Relaxed structures: ScHfMo4

One point defect at a time was put into ScHfMo4: Sc vacancy; Hf-on-Sc antisite; Mo-on-Hf antisite. The perfect cell has 24 atoms. Its lattice was held, and the atoms relaxed.

ScHfMo4 (F-43m), relaxed in r2SCAN:
{"group": "F-43m", "cell": {"a": 7.554}, "sites": [["Hf", "4c", 0.25, 0.25, 0.25], ["Mo", "16e", 0.1252, 0.1252, 0.6252], ["Sc", "4a", 0, 0, 0]]}

ScHfMo4 (F-43m), relaxed in PBEsol:
{"group": "F-43m", "cell": {"a": 7.497}, "sites": [["Hf", "4c", 0.25, 0.25, 0.25], ["Mo", "16e", 0.1251, 0.1251, 0.6251], ["Sc", "4a", 0, 0, 0]]}

ScHfMo4 (F-43m), relaxed in r2SCAN+D3(BJ)-ATM+SOC:
{"group": "F-43m", "cell": {"a": 7.534}, "sites": [["Hf", "4c", 0.25, 0.25, 0.25], ["Mo", "16e", 0.1252, 0.1252, 0.6252], ["Sc", "4a", 0, 0, 0]]}

A neutral Sc vacancy in ScHfMo4 (F-43m), 24-atom cell, relaxed in r2SCAN:
{"group": "P-43m", "cell": {"a": 7.554}, "sites": [["Hf", "4e", 0.2504, 0.2504, 0.2504], ["Mo", "4e", 0.3739, 0.3739, 0.6261], ["Mo", "12i", 0.1248, 0.1248, 0.6263], ["Sc", "3c", 0, 0.5, 0.5]]}

A neutral Sc vacancy in ScHfMo4 (F-43m), 24-atom cell, relaxed in PBEsol:
{"group": "P-43m", "cell": {"a": 7.497}, "sites": [["Hf", "4e", 0.2497, 0.2497, 0.2497], ["Mo", "4e", 0.3742, 0.3742, 0.6258], ["Mo", "12i", 0.1248, 0.1248, 0.6262], ["Sc", "3c", 0, 0.5, 0.5]]}

A neutral Sc vacancy in ScHfMo4 (F-43m), 24-atom cell, relaxed in r2SCAN+D3(BJ)-ATM+SOC:
{"group": "P-43m", "cell": {"a": 7.534}, "sites": [["Hf", "4e", 0.2504, 0.2504, 0.2504], ["Mo", "4e", 0.374, 0.374, 0.626], ["Mo", "12i", 0.1247, 0.1247, 0.6264], ["Sc", "3c", 0, 0.5, 0.5]]}

A neutral Hf-on-Sc antisite in ScHfMo4 (F-43m), 24-atom cell, relaxed in r2SCAN:
{"group": "P-43m", "cell": {"a": 7.554}, "sites": [["Hf", "1a", 0, 0, 0], ["Hf", "4e", 0.2499, 0.2499, 0.2499], ["Mo", "4e", 0.3746, 0.3746, 0.6254], ["Mo", "12i", 0.1248, 0.1248, 0.6256], ["Sc", "3c", 0, 0.5, 0.5]]}

A neutral Hf-on-Sc antisite in ScHfMo4 (F-43m), 24-atom cell, relaxed in PBEsol:
{"group": "P-43m", "cell": {"a": 7.497}, "sites": [["Hf", "1a", 0, 0, 0], ["Hf", "4e", 0.25, 0.25, 0.25], ["Mo", "4e", 0.3747, 0.3747, 0.6253], ["Mo", "12i", 0.1248, 0.1248, 0.6255], ["Sc", "3c", 0, 0.5, 0.5]]}

A neutral Hf-on-Sc antisite in ScHfMo4 (F-43m), 24-atom cell, relaxed in r2SCAN+D3(BJ)-ATM+SOC:
{"group": "P-43m", "cell": {"a": 7.534}, "sites": [["Hf", "1a", 0, 0, 0], ["Hf", "4e", 0.2499, 0.2499, 0.2499], ["Mo", "4e", 0.3746, 0.3746, 0.6254], ["Mo", "12i", 0.1248, 0.1248, 0.6256], ["Sc", "3c", 0, 0.5, 0.5]]}

A neutral Mo-on-Hf antisite in ScHfMo4 (F-43m), 24-atom cell, relaxed in r2SCAN:
{"group": "P-43m", "cell": {"a": 7.554}, "sites": [["Hf", "3c", 0, 0.5, 0.5], ["Mo", "1a", 0, 0, 0], ["Mo", "4e", 0.374, 0.374, 0.374], ["Mo", "12i", 0.1233, 0.1233, 0.373], ["Sc", "4e", 0.249, 0.249, 0.751]]}

A neutral Mo-on-Hf antisite in ScHfMo4 (F-43m), 24-atom cell, relaxed in PBEsol:
{"group": "P-43m", "cell": {"a": 7.497}, "sites": [["Hf", "3c", 0, 0.5, 0.5], ["Mo", "1a", 0, 0, 0], ["Mo", "4e", 0.3741, 0.3741, 0.3741], ["Mo", "12i", 0.1235, 0.1235, 0.373], ["Sc", "4e", 0.2487, 0.2487, 0.7513]]}

A neutral Mo-on-Hf antisite in ScHfMo4 (F-43m), 24-atom cell, relaxed in r2SCAN+D3(BJ)-ATM+SOC:
{"group": "P-43m", "cell": {"a": 7.534}, "sites": [["Hf", "3c", 0, 0.5, 0.5], ["Mo", "1a", 0, 0, 0], ["Mo", "4e", 0.3741, 0.3741, 0.3741], ["Mo", "12i", 0.1233, 0.1233, 0.373], ["Sc", "4e", 0.249, 0.249, 0.751]]}
